Relaxed structures: Mg3MoO6

The amount of Au in Mg3MoO6 was varied, by putting it in place of one Mg atom (site 2 of 3) in cells of 70, 40 and 20 atoms. In each cell the atoms and the lattice relaxed.

Au substituting for Mg (site 2 of 3) in Mg3MoO6 (R3), 4.76% Au, spin-polarized, relaxed in r2SCAN:
{"group": "R3", "cell": {"a": 13.613, "c": 13.867}, "sites": [["Au", "3a", 0, 0, 0.7832], ["Mg", "3a", 0, 0, 0.0016], ["Mg", "3a", 0, 0, 0.4958], ["Mg", "9b", 0.048, 0.8107, 0.1621], ["Mg", "9b", 0.0482, 0.8096, 0.4502], ["Mg", "9b", 0.0509, 0.8098, 0.6648], ["Mg", "9b", 0.1414, 0.4264, 0.4952], ["Mg", "9b", 0.1426, 0.4284, 0.783], ["Mg", "9b", 0.1453, 0.4289, 0.0008], ["Mo", "3a", 0, 0, 0.2923], ["Mo", "9b", 0.0474, 0.8075, 0.9598], ["Mo", "9b", 0.1408, 0.425, 0.2904], ["O", "9b", 0.0075, 0.3493, 0.893], ["O", "9b", 0.0086, 0.685, 0.0542], ["O", "9b", 0.0318, 0.4661, 0.0535], ["O", "9b", 0.0324, 0.1324, 0.2274], ["O", "9b", 0.0511, 0.1567, 0.5622], ["O", "9b", 0.0546, 0.4944, 0.7226], ["O", "9b", 0.0553, 0.1442, 0.8995], ["O", "9b", 0.0592, 0.4674, 0.3872], ["O", "9b", 0.1237, 0.0859, 0.3878], ["O", "9b", 0.1292, 0.7532, 0.5605], ["O", "9b", 0.1468, 0.7746, 0.894], ["O", "9b", 0.152, 0.1143, 0.0543], ["O", "9b", 0.1525, 0.7576, 0.2257], ["O", "9b", 0.1651, 0.0969, 0.7207]]}

Au substituting for Mg (site 2 of 3) in Mg3MoO6 (R3), 4.76% Au, spin-polarized, relaxed in PBEsol:
{"group": "R3", "cell": {"a": 13.621, "c": 13.849}, "sites": [["Au", "3a", 0, 0, 0.2143], ["Mg", "3a", 0, 0, 0.5036], ["Mg", "3a", 0, 0, 0.998], ["Mg", "9b", 0.0475, 0.2382, 0.8832], ["Mg", "9b", 0.0483, 0.2401, 0.171], ["Mg", "9b", 0.0494, 0.2378, 0.6657], ["Mg", "9b", 0.1431, 0.7149, 0.2159], ["Mg", "9b", 0.1432, 0.7172, 0.0016], ["Mg", "9b", 0.1441, 0.7149, 0.5037], ["Mo", "3a", 0, 0, 0.7073], ["Mo", "9b", 0.0486, 0.2411, 0.3758], ["Mo", "9b", 0.1406, 0.7139, 0.7064], ["O", "9b", 0.0164, 0.3408, 0.4409], ["O", "9b", 0.0183, 0.6756, 0.6126], ["O", "9b", 0.0376, 0.914, 0.6124], ["O", "9b", 0.0378, 0.8854, 0.9459], ["O", "9b", 0.0383, 0.5582, 0.4397], ["O", "9b", 0.0427, 0.5806, 0.7733], ["O", "9b", 0.0624, 0.576, 0.1078], ["O", "9b", 0.068, 0.9047, 0.2796], ["O", "9b", 0.132, 0.0319, 0.7731], ["O", "9b", 0.1329, 0.3645, 0.2801], ["O", "9b", 0.1338, 0.3922, 0.9465], ["O", "9b", 0.1438, 0.0555, 0.1011], ["O", "9b", 0.1574, 0.0515, 0.4387], ["O", "9b", 0.1613, 0.3883, 0.611]]}

Au substituting for Mg (site 2 of 3) in Mg3MoO6 (R3), 8.33% Au, spin-polarized, relaxed in r2SCAN:
{"group": "R3", "cell": {"a": 10.314, "c": 13.928}, "sites": [["Au", "3a", 0, 0, 0.2132], ["Mg", "3a", 0, 0, 0.5041], ["Mg", "3a", 0, 0, 0.9987], ["Mg", "9b", 0.0049, 0.5029, 0.5051], ["Mg", "9b", 0.1653, 0.8281, 0.335], ["Mg", "9b", 0.1662, 0.8326, 0.5511], ["Mo", "3a", 0, 0, 0.7072], ["Mo", "9b", 0.1652, 0.3338, 0.0416], ["O", "9b", 0.0004, 0.6446, 0.6103], ["O", "9b", 0.0044, 0.1471, 0.6134], ["O", "9b", 0.0098, 0.8392, 0.1012], ["O", "9b", 0.0164, 0.3482, 0.1084], ["O", "9b", 0.0189, 0.1879, 0.9464], ["O", "9b", 0.152, 0.6669, 0.1043], ["O", "9b", 0.1564, 0.4704, 0.9468], ["O", "9b", 0.1667, 0.1478, 0.7728]]}

Au substituting for Mg (site 2 of 3) in Mg3MoO6 (R3), 8.33% Au, spin-polarized, relaxed in PBEsol:
{"group": "R3", "cell": {"a": 10.316, "c": 13.906}, "sites": [["Au", "3a", 0, 0, 0.2112], ["Mg", "3a", 0, 0, 0.5034], ["Mg", "3a", 0, 0, 0.9981], ["Mg", "9b", 0.0046, 0.5026, 0.5043], ["Mg", "9b", 0.1653, 0.8284, 0.3349], ["Mg", "9b", 0.1661, 0.8328, 0.5504], ["Mo", "3a", 0, 0, 0.7068], ["Mo", "9b", 0.1656, 0.3343, 0.041], ["O", "9b", 0.0012, 0.6449, 0.6108], ["O", "9b", 0.0045, 0.1471, 0.6135], ["O", "9b", 0.0105, 0.8401, 0.1019], ["O", "9b", 0.0171, 0.3488, 0.1086], ["O", "9b", 0.0189, 0.1888, 0.9465], ["O", "9b", 0.1511, 0.6668, 0.1052], ["O", "9b", 0.1588, 0.4725, 0.947], ["O", "9b", 0.1665, 0.1472, 0.7733]]}

Au substituting for Mg (site 2 of 3) in Mg3MoO6 (R3), 16.7% Au, spin-polarized, relaxed in r2SCAN:
20
Lattice="-2.7055 -4.5128 0.1799 2.5385 -4.4158 0.0471 -0.1842 2.7385 9.3655" pbc="T T T"
O -1.421 -5.747 0.829
O 0.799 -4.599 0.791
O 0.606 -7.235 0.929
Au -0.106 -3.054 1.842
Mg -0.2 -6.099 2.44
O 1.547 -3.222 3.256
O -0.94 -1.68 3.362
O -1.243 -4.745 3.584
Mo -0.143 -0.14 4.221
Mg -0.278 -3.101 4.869
O 0.844 -4.59 5.564
O 0.556 -1.445 5.598
O -2.141 -3.329 5.654
Mg -0.275 -6.006 6.455
Mg -0.205 -0.155 7.034
O -1.189 -1.813 7.895
O -0.957 -4.651 8.024
O 1.406 -3.031 8.06
Mo -0.296 -3.096 8.858
Mg -0.345 -6.115 9.469

Au substituting for Mg (site 2 of 3) in Mg3MoO6 (R3), 16.7% Au, spin-polarized, relaxed in PBEsol:
20
Lattice="-2.7289 -4.5099 0.2119 2.5318 -4.3962 0.049 -0.2291 2.696 9.3616" pbc="T T T"
O 0.78 -4.484 0.73
O -1.419 -5.72 0.863
O 0.612 -7.182 0.957
Au -0.127 -3.057 1.885
Mg -0.27 -6.143 2.501
O 1.502 -3.249 3.249
O -0.974 -1.732 3.362
O -1.304 -4.783 3.62
Mo -0.175 -0.175 4.245
Mg -0.339 -3.127 4.888
O 0.801 -4.614 5.562
O 0.517 -1.473 5.611
O -2.202 -3.35 5.68
Mg -0.329 -6.005 6.488
Mg -0.237 -0.188 7.064
O -1.256 -1.844 7.896
O -0.998 -4.652 8.033
O 1.361 -3.049 8.077
Mo -0.337 -3.095 8.887
Mg -0.395 -6.11 9.485
